Relaxed structures: N

Hydrostatic pressure was applied to N. The atoms and the lattice relaxed at each pressure.

N (C2/c), relaxed in HSE06+D3 (VASP):
{"group": "C2/c", "cell": {"a": 6.299, "b": 4.083, "c": 6.932, "beta": 108.61}, "sites": [["N", "8f", 0.2418, 0.1494, 0.4451]]}

N (C2/c), relaxed in rev-vdW-DF2 (VASP):
{"group": "C2/c", "cell": {"a": 6.252, "b": 4.014, "c": 6.951, "beta": 109.66}, "sites": [["N", "8f", 0.2434, 0.1491, 0.9436]]}

N (C2/c), relaxed in r2SCAN+D3(BJ) (VASP):
{"group": "C2/c", "cell": {"a": 6.093, "b": 4.025, "c": 6.739, "beta": 108.54}, "sites": [["N", "8f", 0.2419, 0.1463, 0.4442]]}

N (C2/c), relaxed in BEEF-vdW (VASP):
{"group": "C2/c", "cell": {"a": 6.34, "b": 4.099, "c": 7.014, "beta": 108.39}, "sites": [["N", "8f", 0.2411, 0.1505, 0.4442]]}

N (C2/c), at 2 GPa, relaxed in HSE06+D3 (VASP):
{"group": "C2/c", "cell": {"a": 5.821, "b": 3.724, "c": 6.522, "beta": 109.72}, "sites": [["N", "8f", 0.2395, 0.1421, 0.9398]]}

N (C2/c), at 2 GPa, relaxed in rev-vdW-DF2 (VASP):
{"group": "C2/c", "cell": {"a": 5.75, "b": 3.648, "c": 6.546, "beta": 110.77}, "sites": [["N", "8f", 0.2428, 0.1434, 0.9375]]}

N (C2/c), at 2 GPa, relaxed in r2SCAN+D3(BJ) (VASP):
{"group": "C2/c", "cell": {"a": 5.566, "b": 3.699, "c": 6.38, "beta": 107.46}, "sites": [["N", "8f", 0.2388, 0.1412, 0.4384]]}

N (C2/c), at 2 GPa, relaxed in BEEF-vdW (VASP):
{"group": "C2/c", "cell": {"a": 5.889, "b": 3.838, "c": 6.632, "beta": 108.24}, "sites": [["N", "8f", 0.2399, 0.1452, 0.4402]]}

N (C2/c), at 4 GPa, relaxed in HSE06+D3 (VASP):
{"group": "C2/c", "cell": {"a": 5.595, "b": 3.573, "c": 6.354, "beta": 110.03}, "sites": [["N", "8f", 0.2404, 0.1406, 0.9366]]}

N (C2/c), at 4 GPa, relaxed in rev-vdW-DF2 (VASP):
{"group": "C2/c", "cell": {"a": 5.559, "b": 3.495, "c": 6.372, "beta": 111.55}, "sites": [["N", "8f", 0.2432, 0.1408, 0.9348]]}

N (C2/c), at 4 GPa, relaxed in r2SCAN+D3(BJ) (VASP):
{"group": "C2/c", "cell": {"a": 5.422, "b": 3.536, "c": 6.259, "beta": 108.78}, "sites": [["N", "8f", 0.2396, 0.1393, 0.9353]]}

N (C2/c), at 4 GPa, relaxed in BEEF-vdW (VASP):
{"group": "C2/c", "cell": {"a": 5.68, "b": 3.671, "c": 6.486, "beta": 108.75}, "sites": [["N", "8f", 0.2404, 0.1439, 0.9369]]}

N (C2/c), at 6 GPa, relaxed in HSE06+D3 (VASP):
{"group": "C2/c", "cell": {"a": 5.476, "b": 3.451, "c": 6.265, "beta": 110.99}, "sites": [["N", "8f", 0.2417, 0.1401, 0.9342]]}

N (C2/c), at 6 GPa, relaxed in rev-vdW-DF2 (VASP):
{"group": "C2/c", "cell": {"a": 5.423, "b": 3.393, "c": 6.258, "beta": 111.97}, "sites": [["N", "8f", 0.2434, 0.1391, 0.933]]}

N (C2/c), at 6 GPa, relaxed in r2SCAN+D3(BJ) (VASP):
{"group": "C2/c", "cell": {"a": 5.304, "b": 3.431, "c": 6.169, "beta": 109.33}, "sites": [["N", "8f", 0.2398, 0.1379, 0.9333]]}

N (C2/c), at 6 GPa, relaxed in BEEF-vdW (VASP):
{"group": "C2/c", "cell": {"a": 5.536, "b": 3.571, "c": 6.353, "beta": 109.2}, "sites": [["N", "8f", 0.2407, 0.1415, 0.9354]]}
